Ti3Si5C8 (R3m)

The starting structure is that of SiC (F-43m), with 3/8 of the Si replaced by Ti in one ordered arrangement.

Our DFT code relaxed the cell in PBEsol, with our DFT code's soft PAW datasets, plane waves to 420 eV, Gaussian smearing of 0.02 eV. A copy was also relaxed with the machine-learned potential PET-MAD-S 1.6, r2SCAN (our DFT code) and the hybrid HSE06 (our DFT code).

Computing times, on virtual CPUs of a shared AMD EPYC server
Method | k-points | One run
PBEsol (our DFT code) | 10×10×10 | 2.5 min on 1 CPU
r2SCAN (our DFT code) | 10×10×10 | 2.1 min on 1 CPU
TASK (VASP) | 10×10×10 | not given
HSE06 (our DFT code) | 4×4×4 | 80 s on 2 CPUs
PET-MAD-S 1.6 | n/a | under 1 s on 1 CPU
One run is the wall time to compute the 16-atom cell from scratch, at fixed geometry with those k-points, plus any analysis of its bands, orbitals and charges, which differs between methods. Semilocal runs correct the energies, forces and stresses of HSE06 (our DFT code) for a coarse k-mesh, and a single run's time leaves them out.

The formation energy's elemental references include diamond-cubic C.

The crystal is trigonal (R3m). Its primitive cell in POSCAR format:
Ti3Si5C8
1.0
-1.5721 2.7229 0
1.5721 2.7229 0
-1.5721 -0.9076 -21.0252
C Si Ti
8 5 3
Direct
0.0002 0.9996 0.9994
0.379 0.2421 0.8631
0.7519 0.4962 0.7443
0.1249 0.7501 0.6252
0.4979 0.0042 0.5062
0.8707 0.2587 0.388
0.2488 0.5024 0.2536
0.6275 0.7449 0.1174
0.4088 0.1824 0.7736
0.782 0.4361 0.6541
0.155 0.69 0.5349
0.5282 0.9436 0.4154
0.6576 0.6848 0.0273
0.0329 0.9341 0.9012
0.9035 0.193 0.2895
0.2811 0.4379 0.1568

Ti has 4 C at 1.97 to 2.07 Å; Si has 4 C at 1.88 to 1.92 Å.

Property | Method and value
Formation energy (eV/atom) | PBEsol gives −0.152, PET-MAD-S 1.6 gives −0.274, r2SCAN gives −0.280, HSE06 gives −0.223
Mean static permittivity | r2SCAN gives 16.2
Mean electronic permittivity | r2SCAN gives 10.45

At 0 K, PBEsol finds it unstable against strain, though r2SCAN finds no imaginary vibration at the zone centre.